Relaxed structures: Pt2Pd3Cu

In Pt2Pd3Cu, a fraction x of the Pd atoms was replaced by Ni. Every composition used one cell of 12 atoms with 6 of these sites, and the atoms and the lattice relaxed.

Pt2Pd3Cu (P4/mmm), relaxed in PBEsol:
{"group": "P4/mmm", "cell": {"a": 2.75, "c": 11.239}, "sites": [["Cu", "1d", 0.5, 0.5, 0.5], ["Pd", "1a", 0, 0, 0], ["Pd", "2g", 0, 0, 0.3471], ["Pt", "2h", 0.5, 0.5, 0.1725]]}

Pt2Pd3Cu (P4/mmm), relaxed in HISS:
{"group": "P4/mmm", "cell": {"a": 2.727, "c": 11.656}, "sites": [["Cu", "1d", 0.5, 0.5, 0.5], ["Pd", "1a", 0, 0, 0], ["Pd", "2g", 0, 0, 0.3452], ["Pt", "2h", 0.5, 0.5, 0.1706]]}

Pt2Pd3Cu (P4/mmm), relaxed in HSE06:
{"group": "P4/mmm", "cell": {"a": 2.744, "c": 11.543}, "sites": [["Cu", "1d", 0.5, 0.5, 0.5], ["Pd", "1a", 0, 0, 0], ["Pd", "2g", 0, 0, 0.3451], ["Pt", "2h", 0.5, 0.5, 0.1706]]}

Pt4Ni3Pd3Cu2 (I4/mmm), spin-polarized, relaxed in r2SCAN (doubtful):
{"group": "I4/mmm", "cell": {"a": 3.826, "c": 22.22}, "sites": [["Cu", "4d", 0, 0.5, 0.25], ["Ni", "2a", 0, 0, 0], ["Ni", "4e", 0, 0, 0.33], ["Pd", "2b", 0, 0, 0.5], ["Pd", "4e", 0, 0, 0.1752], ["Pt", "8g", 0, 0.5, 0.0867]]}

Pt4Ni3Pd3Cu2 (I4/mmm), spin-polarized, relaxed in HISS (doubtful):
{"group": "I4/mmm", "cell": {"a": 3.828, "c": 22.825}, "sites": [["Cu", "4d", 0, 0.5, 0.25], ["Ni", "2a", 0, 0, 0], ["Ni", "4e", 0, 0, 0.3346], ["Pd", "2b", 0, 0, 0.5], ["Pd", "4e", 0, 0, 0.1744], ["Pt", "8g", 0, 0.5, 0.0856]]}

Pt4Ni3Pd3Cu2 (I4/mmm), spin-polarized, relaxed in HSE06 (doubtful):
{"group": "I4/mmm", "cell": {"a": 3.828, "c": 22.786}, "sites": [["Cu", "4d", 0, 0.5, 0.25], ["Ni", "2a", 0, 0, 0], ["Ni", "4e", 0, 0, 0.3334], ["Pd", "2b", 0, 0, 0.5], ["Pd", "4e", 0, 0, 0.1743], ["Pt", "8g", 0, 0.5, 0.086]]}

Pt2Ni3Cu (P4/mmm), spin-polarized, relaxed in PBEsol:
{"group": "P4/mmm", "cell": {"a": 2.66, "c": 10.336}, "sites": [["Cu", "1d", 0.5, 0.5, 0.5], ["Ni", "1a", 0, 0, 0], ["Ni", "2g", 0, 0, 0.3468], ["Pt", "2h", 0.5, 0.5, 0.1742]]}

Pt2Ni3Cu (P4/mmm), spin-polarized, relaxed in r2SCAN (doubtful):
{"group": "P4/mmm", "cell": {"a": 2.684, "c": 10.328}, "sites": [["Cu", "1d", 0.5, 0.5, 0.5], ["Ni", "1a", 0, 0, 0], ["Ni", "2g", 0, 0, 0.3474], ["Pt", "2h", 0.5, 0.5, 0.1743]]}

Pt2Ni3Cu (P4/mmm), spin-polarized, relaxed in HSE06 (doubtful):
{"group": "P4/mmm", "cell": {"a": 2.694, "c": 10.792}, "sites": [["Cu", "1d", 0.5, 0.5, 0.5], ["Ni", "1a", 0, 0, 0], ["Ni", "2g", 0, 0, 0.3389], ["Pt", "2h", 0.5, 0.5, 0.1717]]}
